Relaxed structures: YScAs2O8

One point defect at a time was put into YScAs2O8: As vacancy (site 1 of 2); As vacancy (site 2 of 2); H interstitial. The perfect cell has 36 atoms. Its lattice was held, and the atoms relaxed.

YScAs2O8 (I-4m2), relaxed in r2SCAN:
{"group": "I-4m2", "cell": {"a": 6.917, "c": 6.192}, "sites": [["As", "2b", 0, 0, 0.5], ["As", "2d", 0, 0.5, 0.75], ["O", "8i", 0, 0.1878, 0.3251], ["O", "8i", 0, 0.3205, 0.9331], ["Sc", "2c", 0, 0.5, 0.25], ["Y", "2a", 0, 0, 0]]}

YScAs2O8 (I-4m2), relaxed in PBEsol:
{"group": "I-4m2", "cell": {"a": 6.91, "c": 6.175}, "sites": [["As", "2b", 0, 0, 0.5], ["As", "2d", 0, 0.5, 0.75], ["O", "8i", 0, 0.1882, 0.3224], ["O", "8i", 0, 0.3202, 0.936], ["Sc", "2c", 0, 0.5, 0.25], ["Y", "2a", 0, 0, 0]]}

YScAs2O8 (I-4m2), relaxed in r2SCAN+rVV10:
{"group": "I-4m2", "cell": {"a": 6.89, "c": 6.185}, "sites": [["As", "2b", 0, 0, 0.5], ["As", "2d", 0, 0.5, 0.75], ["O", "8i", 0, 0.1885, 0.3252], ["O", "8i", 0, 0.32, 0.9331], ["Sc", "2c", 0, 0.5, 0.25], ["Y", "2a", 0, 0, 0]]}

A neutral As vacancy (site 1 of 2) in YScAs2O8 (I-4m2), 36-atom cell, spin-polarized, relaxed in r2SCAN:
{"group": "I-4", "cell": {"a": 6.917, "c": 18.577}, "sites": [["As", "2a", 0, 0, 0], ["As", "4e", 0, 0, 0.3301], ["As", "4f", 0, 0.5, 0.581], ["O", "8g", 0.0063, 0.1808, 0.0605], ["O", "8g", 0.0067, 0.3113, 0.523], ["O", "8g", 0.0069, 0.3131, 0.8601], ["O", "8g", 0.0149, 0.1798, 0.391], ["O", "8g", 0.0231, 0.1802, 0.7298], ["O", "8g", 0.0312, 0.2988, 0.1922], ["Sc", "2b", 0, 0, 0.5], ["Sc", "4e", 0, 0, 0.164], ["Y", "2d", 0, 0.5, 0.75], ["Y", "4f", 0, 0.5, 0.0892]]}

A neutral As vacancy (site 1 of 2) in YScAs2O8 (I-4m2), 36-atom cell, spin-polarized, relaxed in PBEsol:
{"group": "I-4", "cell": {"a": 6.91, "c": 18.524}, "sites": [["As", "2a", 0, 0, 0], ["As", "4e", 0, 0, 0.3305], ["As", "4f", 0, 0.5, 0.5809], ["O", "8g", 0.0065, 0.311, 0.5221], ["O", "8g", 0.0066, 0.1813, 0.0616], ["O", "8g", 0.0071, 0.313, 0.859], ["O", "8g", 0.0134, 0.1797, 0.3925], ["O", "8g", 0.0193, 0.1806, 0.7305], ["O", "8g", 0.0228, 0.2996, 0.192], ["Sc", "2b", 0, 0, 0.5], ["Sc", "4e", 0, 0, 0.1652], ["Y", "2d", 0, 0.5, 0.75], ["Y", "4f", 0, 0.5, 0.0901]]}

A neutral As vacancy (site 1 of 2) in YScAs2O8 (I-4m2), 36-atom cell, spin-polarized, relaxed in r2SCAN+rVV10:
{"group": "I-4", "cell": {"a": 6.89, "c": 18.556}, "sites": [["As", "2c", 0, 0.5, 0.25], ["As", "4e", 0, 0, 0.1691], ["As", "4f", 0, 0.5, 0.5801], ["O", "8g", 0.008, 0.6813, 0.3106], ["O", "8g", 0.0082, 0.8125, 0.11], ["O", "8g", 0.0084, 0.8107, 0.7729], ["O", "8g", 0.0178, 0.6801, 0.641], ["O", "8g", 0.0269, 0.6804, 0.9799], ["O", "8g", 0.0345, 0.7996, 0.443], ["Sc", "2d", 0, 0.5, 0.75], ["Sc", "4f", 0, 0.5, 0.0857], ["Y", "2a", 0, 0, 0], ["Y", "4e", 0, 0, 0.3395]]}

A neutral As vacancy (site 2 of 2) in YScAs2O8 (I-4m2), 36-atom cell, spin-polarized, relaxed in r2SCAN:
{"group": "C2", "cell": {"a": 9.781, "b": 9.781, "c": 10.497, "beta": 117.77}, "sites": [["As", "2b", 0, 0.8365, 0.5], ["As", "4c", 0.1647, 0.5797, 0.3295], ["As", "4c", 0.1685, 0.3318, 0.8319], ["O", "4c", 0.0119, 0.6705, 0.2103], ["O", "4c", 0.015, 0.2419, 0.7123], ["O", "4c", 0.0197, 0.9248, 0.3704], ["O", "4c", 0.0224, 0.0539, 0.1279], ["O", "4c", 0.1292, 0.1494, 0.138], ["O", "4c", 0.1355, 0.4227, 0.9532], ["O", "4c", 0.1394, 0.4882, 0.4519], ["O", "4c", 0.1545, 0.7401, 0.6078], ["O", "4c", 0.1812, 0.1673, 0.5523], ["O", "4c", 0.1814, 0.7366, 0.0471], ["O", "4c", 0.1886, 0.4889, 0.2045], ["O", "4c", 0.2029, 0.4249, 0.7149], ["Sc", "2a", 0, 0.5811, 0], ["Sc", "4c", 0.1674, 0.0817, 0.3427], ["Y", "2b", 0, 0.3321, 0.5], ["Y", "4c", 0.1936, 0.8063, 0.8346]]}

A neutral As vacancy (site 2 of 2) in YScAs2O8 (I-4m2), 36-atom cell, spin-polarized, relaxed in PBEsol:
{"group": "C2", "cell": {"a": 9.773, "b": 9.773, "c": 10.472, "beta": 117.82}, "sites": [["As", "2b", 0, 0.8375, 0.5], ["As", "4c", 0.1647, 0.5794, 0.3294], ["As", "4c", 0.1684, 0.3316, 0.8321], ["O", "4c", 0.0106, 0.6703, 0.2086], ["O", "4c", 0.0139, 0.2413, 0.7108], ["O", "4c", 0.0179, 0.9253, 0.3676], ["O", "4c", 0.024, 0.0549, 0.1282], ["O", "4c", 0.1301, 0.1503, 0.1384], ["O", "4c", 0.1357, 0.4224, 0.955], ["O", "4c", 0.1408, 0.4874, 0.4538], ["O", "4c", 0.1558, 0.7403, 0.6085], ["O", "4c", 0.1799, 0.1671, 0.5507], ["O", "4c", 0.1801, 0.7365, 0.0452], ["O", "4c", 0.1881, 0.4888, 0.2025], ["O", "4c", 0.2018, 0.4255, 0.7133], ["Sc", "2a", 0, 0.581, 0], ["Sc", "4c", 0.1681, 0.0821, 0.3434], ["Y", "2b", 0, 0.3321, 0.5], ["Y", "4c", 0.1946, 0.8051, 0.8343]]}

A neutral As vacancy (site 2 of 2) in YScAs2O8 (I-4m2), 36-atom cell, spin-polarized, relaxed in r2SCAN+rVV10:
{"group": "C2", "cell": {"a": 9.743, "b": 9.743, "c": 10.479, "beta": 117.7}, "sites": [["As", "2b", 0, 0.8317, 0.5], ["As", "4c", 0.1634, 0.3355, 0.8319], ["As", "4c", 0.1644, 0.5878, 0.3296], ["O", "4c", 0.0094, 0.0185, 0.1366], ["O", "4c", 0.012, 0.2417, 0.7147], ["O", "4c", 0.0149, 0.6783, 0.2044], ["O", "4c", 0.0471, 0.9283, 0.3921], ["O", "4c", 0.1061, 0.1154, 0.1273], ["O", "4c", 0.1285, 0.5, 0.448], ["O", "4c", 0.1338, 0.4306, 0.953], ["O", "4c", 0.1494, 0.743, 0.6297], ["O", "4c", 0.1817, 0.7445, 0.047], ["O", "4c", 0.1882, 0.1801, 0.5481], ["O", "4c", 0.1973, 0.4262, 0.7124], ["O", "4c", 0.1987, 0.4969, 0.2105], ["Sc", "2a", 0, 0.5863, 0], ["Sc", "4c", 0.1757, 0.0863, 0.3423], ["Y", "2b", 0, 0.3351, 0.5], ["Y", "4c", 0.1408, 0.8617, 0.835]]}

A neutral H interstitial in YScAs2O8 (I-4m2), 36-atom cell, spin-polarized, relaxed in r2SCAN:
37
Lattice="0 6.9165 0 6.9165 0 0 -3.4583 -3.4583 -9.2886" pbc="T T T"
O -3.301 -1.097 -8.972
O 3.378 1.399 -8.781
O -0.07 -1.228 -8.244
O 0.058 1.362 -8.204
As 3.505 0.077 -7.769
Sc -0.101 3.518 -7.809
O 1.994 4.054 -7.458
O -2.157 3.513 -7.311
H 1.961 -1.938 -7.139
O 2.23 -0.16 -6.681
O -2.194 0.068 -6.617
Y 0.005 0.083 -6.201
As 3.489 3.311 -6.147
O -0.032 -2.121 -5.768
O 0.101 2.306 -5.816
O 3.583 4.686 -5.108
O 3.788 2.054 -4.962
As 0.065 3.539 -4.666
Sc 3.536 -0.05 -4.619
O -1.24 0.037 -4.169
O 1.355 0.044 -4.219
O 1.337 3.521 -3.566
O -1.133 3.512 -3.477
As 0.077 0.045 -3.112
Y 3.552 3.461 -3.101
O 3.496 5.693 -2.727
O 3.429 1.267 -2.644
O 0.079 1.356 -2.043
O 0.078 5.675 -2.014
As 3.471 -0.003 -1.568
Sc 0.076 3.536 -1.602
O 4.807 3.488 -1.072
O 2.202 3.614 -1.116
O 4.726 -0.014 -0.471
O 2.227 -0.022 -0.431
Y 0.012 0.127 -0.023
As 3.485 3.536 -0.02

A neutral H interstitial in YScAs2O8 (I-4m2), 36-atom cell, spin-polarized, relaxed in PBEsol:
37
Lattice="0 6.9103 0 6.9103 0 0 -3.4552 -3.4552 -9.2619" pbc="T T T"
O -3.284 -1.093 -8.968
O 3.357 1.407 -8.762
O -0.077 -1.229 -8.204
O 0.066 1.362 -8.165
Sc -0.091 3.517 -7.785
As 3.502 0.077 -7.748
O 2.007 4.064 -7.431
O -2.145 3.52 -7.308
H 1.974 -1.898 -7.107
O 2.22 -0.207 -6.661
O -2.195 0.076 -6.578
Y 0.002 0.081 -6.186
As 3.479 3.318 -6.14
O -0.043 -2.119 -5.772
O 0.12 2.3 -5.82
O 3.59 4.687 -5.072
O 3.74 2.041 -4.941
As 0.062 3.533 -4.655
Sc 3.531 -0.051 -4.599
O -1.24 0.046 -4.176
O 1.357 0.032 -4.226
O -1.14 3.491 -3.459
O 1.329 3.532 -3.533
As 0.077 0.043 -3.104
Y 3.544 3.453 -3.096
O 3.425 1.259 -2.655
O 3.51 5.68 -2.729
O 0.087 1.357 -2.023
O 0.064 5.669 -1.989
As 3.473 -0.008 -1.559
Sc 0.074 3.534 -1.602
O 4.806 3.475 -1.088
O 2.199 3.617 -1.132
O 2.223 -0.033 -0.415
O 4.722 -0.003 -0.437
Y 0.018 0.133 -0.021
As 3.483 3.532 -0.022

A neutral H interstitial in YScAs2O8 (I-4m2), 36-atom cell, spin-polarized, relaxed in r2SCAN+rVV10:
37
Lattice="0 6.8896 0 6.8896 0 0 -3.4448 -3.4448 -9.2782" pbc="T T T"
O -3.283 -1.092 -8.963
O 3.357 1.399 -8.77
O -0.071 -1.229 -8.236
O 0.065 1.359 -8.193
As 3.493 0.079 -7.76
Sc -0.101 3.504 -7.797
O 1.994 4.042 -7.444
O -2.151 3.498 -7.301
H 1.958 -1.923 -7.119
O 2.22 -0.16 -6.672
O -2.181 0.066 -6.61
Y 0.006 0.085 -6.195
As 3.465 3.287 -6.145
O -0.034 -2.109 -5.767
O 0.104 2.296 -5.812
O 3.558 4.666 -5.109
O 3.778 2.038 -4.955
As 0.063 3.527 -4.662
Sc 3.521 -0.058 -4.618
O -1.238 0.037 -4.165
O 1.355 0.043 -4.216
O 1.332 3.509 -3.563
O -1.134 3.502 -3.476
As 0.077 0.046 -3.109
Y 3.537 3.446 -3.1
O 3.486 5.668 -2.725
O 3.408 1.266 -2.635
O 0.081 1.358 -2.043
O 0.078 5.652 -2.011
As 3.458 -0.005 -1.565
Sc 0.073 3.524 -1.6
O 4.795 3.472 -1.072
O 2.191 3.608 -1.115
O 4.711 -0.015 -0.468
O 2.216 -0.032 -0.428
Y 0.014 0.13 -0.023
As 3.473 3.522 -0.021
